Crystal record: SmFe4Al8 (I4/mmm)

The starting structure is Materials Project mp-1104984.

Method
VASP relaxed the atoms and the lattice in PBE, with PBE PAW potentials (Al, Fe_pv, Sm_3), a 520 eV cutoff, Gaussian smearing of 0.1 eV and 6×6×6 k-points along the computed cell's own vectors. The spins are collinear and spin–orbit coupling is left out, so no moment has an orbital part. An atom's moment is the part within a sphere round it, so the atoms' moments needn't add up to the cell's. In a test, such moments on V to Ni lay typically 0.2 to 0.4 μB from measured ordered moments. In a test, a search of spin orders like the one below ended with antiparallel spins for three in four known antiferromagnets, and with parallel ones for seven in eight ferromagnets.

Computing times, on virtual CPUs of a shared server
Method | k-points | Work | Runs | Total CPU time
PBE (VASP) | 6×6×6 | 1 cell of 13 atoms, relaxed | 6 | 2.7 h
A total includes any relaxation, mostly from another method's geometry, and further runs for band edges, spin states, other properties or references, whose cells and meshes can differ.

The 4f electrons of Sm are frozen in the core, as in Sm³⁺, so no computed moment includes theirs. By Hund's rules the free ion has 0.71 μB, from spin and orbit together, and a crystal's field can lower that. The PBE formation energy is against the pure elements, each relaxed by the same method, and has no fitted corrections. In a test on known compounds, such values lay typically 0.05 eV per atom from measured enthalpies, and over 0.18 in one case of ten. It doesn't show whether the crystal is stable against other compounds.

Structure
The crystal is tetragonal, I4/mmm (No. 139), with a = 8.747 Å, c = 5.031 Å. These and the sites are of the conventional cell, and the computed one has 13 atoms.

Element | Site | Position | Spin moment in PBE, without the 4f electrons of Sm (μB)
Al | 8i | 0, 0.3416, 0 | −0.02
Al | 8j | 0, 0.2228, 1/2 | −0.02
Fe | 8f | 1/4, 1/4, 1/4 | 1.51
Sm | 2a | 0, 0, 0 | −0.06

Results
Net spin moment of the 13-atom cell, without the 4f electrons of Sm: PBE gives 5.52 μB
Formation energy: PBE gives −0.416 eV/atom
Volume: PBE gives 14.80 Å³ per atom

In PBE the state given has parallel spins, and no gap or one of under 0.1 eV. Its spins started with sizes of 3 μB on Fe. The crystal was first relaxed from a start with parallel spins, and two other patterns of signs were then tried at that geometry. The first state is the one given. The nearest other had antiparallel spins that cancel, and lay 4 meV per atom of Fe above it. So small a difference leaves the true order open. The relaxation kept the symmetry of the atoms and their starting spins. Any distortions of under 0.02 Å were then averaged out.